Crystal record: Cs2AgMnF6 (Fm-3m)

Cs2AgMnF6 was modelled from Rb2AgMnF6 (Fm-3m) by replacing Rb by Cs.

Method
Structure relaxed by PBEsol in the program VASP. Relaxed separately: the machine-learned potential MACE-MPA-0.

Computing times, on virtual CPUs of a shared server
Method | k-points | One run
PBEsol (VASP) | 7×7×7 | 3.2 min on 16 CPUs
MACE-MPA-0 | n/a | 1.2 s on 1 CPU
One run is the wall time to compute the 10-atom cell from scratch, at fixed geometry with those k-points, plus any analysis of its bands, orbitals and charges, which differs between methods.

A machine-learned potential finds that this structure, once disturbed, distorts and gains at least 19 meV per atom. The density of states is a broadened average over interpolated bands, and can be 20% or more from the value at the Fermi level itself. PBEsol often misses the gap of magnetic compounds like this one. The formation energy's elemental references include antiferromagnetic fcc Mn. The spins were started parallel, and another order may lie lower.

Structure
The crystal is cubic (Fm-3m). Its primitive cell in POSCAR format:
Cs2AgMnF6
1.0
5.039 1.7816 3.0857
5.039 -3.5631 0
5.039 1.7816 -3.0857
F Mn Cs Ag
6 1 2 1
Direct
0.2237 0.2237 0.7763
0.2237 0.7763 0.7763
0.7763 0.7763 0.2237
0.2237 0.7763 0.2237
0.7763 0.2237 0.7763
0.7763 0.2237 0.2237
0 0 0
0.25 0.25 0.25
0.75 0.75 0.75
0.5 0.5 0.5

Properties
Property | Method and value
Formation energy (eV/atom) | PBEsol gives −2.343
Spin moment per atom (μB) | PBEsol gives 0.40
Volume per atom (Å³) | PBEsol gives 16.62, MACE-MPA-0 gives 18.23
Density of states at E_F (states/eV per atom) | PBEsol gives 0.24

It has no band gap in PBEsol, and the states at the Fermi level are mainly Mn d and F p.

Stability
At 0 K, MACE-MPA-0 finds it unstable, with imaginary vibration at the zone centre (down to 274i cm⁻¹).